Relaxed structures: CdZnSSe

In CdZnSSe, one Cd atom in 8 (next to 1 S and 3 Se) was replaced by Al, Ga or In. All runs used one cell of 32 atoms, in which the atoms and the lattice relaxed.

Al substituting for Cd (next to 1 S and 3 Se) in CdZnSSe (P3m1), 1 in 8, relaxed in PBE (GPAW):
{"group": "P3m1", "cell": {"a": 8.174, "c": 13.583}, "sites": [["Al", "1a", 0, 0, 0.0066], ["Cd", "1c", "2/3", "1/3", 0.7396], ["Cd", "3d", 0.004, 0.502, 0.9958], ["Cd", "3d", 0.1644, 0.3288, 0.746], ["S", "1a", 0, 0, 0.3135], ["S", "1a", 0, 0, 0.8363], ["S", "3d", 0.5004, 0.0008, 0.3113], ["S", "3d", 0.5008, 0.0017, 0.8109], ["Se", "1b", "1/3", "2/3", 0.0823], ["Se", "1c", "2/3", "1/3", 0.5445], ["Se", "3d", 0.1661, 0.3322, 0.5485], ["Se", "3d", 0.3164, 0.1582, 0.0765], ["Zn", "1a", 0, 0, 0.4876], ["Zn", "1b", "1/3", "2/3", 0.2658], ["Zn", "3d", 0.0009, 0.5004, 0.4864], ["Zn", "3d", 0.331, 0.1655, 0.2658]]}

Ga substituting for Cd (next to 1 S and 3 Se) in CdZnSSe (P3m1), 1 in 8, relaxed in PBE (GPAW):
{"group": "P3m1", "cell": {"a": 8.178, "c": 13.597}, "sites": [["Cd", "1c", "2/3", "1/3", 0.7414], ["Cd", "3d", 0.0024, 0.5012, 0.9966], ["Cd", "3d", 0.1644, 0.3287, 0.7447], ["Ga", "1a", 0, 0, 0.0057], ["S", "1a", 0, 0, 0.3134], ["S", "1a", 0, 0, 0.8276], ["S", "3d", 0.5001, 0.0002, 0.3123], ["S", "3d", 0.5003, 0.0005, 0.8115], ["Se", "1b", "1/3", "2/3", 0.0818], ["Se", "1c", "2/3", "1/3", 0.5459], ["Se", "3d", 0.1663, 0.3326, 0.5479], ["Se", "3d", 0.3224, 0.1612, 0.0786], ["Zn", "1a", 0, 0, 0.4874], ["Zn", "1b", "1/3", "2/3", 0.2653], ["Zn", "3d", 0.0008, 0.5004, 0.4868], ["Zn", "3d", 0.3325, 0.1662, 0.2654]]}

In substituting for Cd (next to 1 S and 3 Se) in CdZnSSe (P3m1), 1 in 8, relaxed in PBE (GPAW):
{"group": "P3m1", "cell": {"a": 8.207, "c": 13.675}, "sites": [["Cd", "1c", "2/3", "1/3", 0.742], ["Cd", "3d", 0.0046, 0.5023, 0.9962], ["Cd", "3d", 0.167, 0.334, 0.7421], ["In", "1a", 0, 0, 0.0027], ["S", "1a", 0, 0, 0.3138], ["S", "1a", 0, 0, 0.8145], ["S", "3d", 0.0003, 0.5002, 0.3138], ["S", "3d", 0.5001, 0.0002, 0.8116], ["Se", "1b", "1/3", "2/3", 0.0827], ["Se", "1c", "2/3", "1/3", 0.5467], ["Se", "3d", 0.1665, 0.3331, 0.5468], ["Se", "3d", 0.3367, 0.1683, 0.0826], ["Zn", "1a", 0, 0, 0.4873], ["Zn", "1b", "1/3", "2/3", 0.2662], ["Zn", "3d", 0.0003, 0.5002, 0.4871], ["Zn", "3d", 0.3338, 0.1669, 0.2679]]}
